Relaxed structures: HfZr2O6

Hydrostatic pressure was applied to HfZr2O6. The atoms and the lattice relaxed at each pressure.

HfZr2O6 (Immm), at 4 GPa, relaxed in PBEsol (VASP):
{"group": "Immm", "cell": {"a": 3.554, "b": 5.027, "c": 10.662}, "sites": [["Hf", "2a", 0, 0, 0], ["O", "4h", 0, 0.2524, 0.5], ["O", "8l", 0, 0.2488, 0.1657], ["Zr", "4i", 0, 0, 0.3337]]}

HfZr2O6 (Immm), at 8 GPa, relaxed in PBEsol (VASP):
{"group": "Immm", "cell": {"a": 3.538, "b": 5.003, "c": 10.612}, "sites": [["Hf", "2a", 0, 0, 0], ["O", "4h", 0, 0.2524, 0.5], ["O", "8l", 0, 0.2488, 0.1657], ["Zr", "4i", 0, 0, 0.3337]]}

HfZr2O6 (Immm), at 12 GPa, relaxed in PBEsol (VASP):
{"group": "Immm", "cell": {"a": 3.522, "b": 4.981, "c": 10.566}, "sites": [["Hf", "2a", 0, 0, 0], ["O", "4h", 0, 0.2524, 0.5], ["O", "8l", 0, 0.2488, 0.1657], ["Zr", "4i", 0, 0, 0.3337]]}

HfZr2O6 (Immm), at 16 GPa, relaxed in PBEsol (VASP):
{"group": "Immm", "cell": {"a": 3.507, "b": 4.96, "c": 10.521}, "sites": [["Hf", "2a", 0, 0, 0], ["O", "4h", 0, 0.2523, 0.5], ["O", "8l", 0, 0.2488, 0.1657], ["Zr", "4i", 0, 0, 0.3336]]}
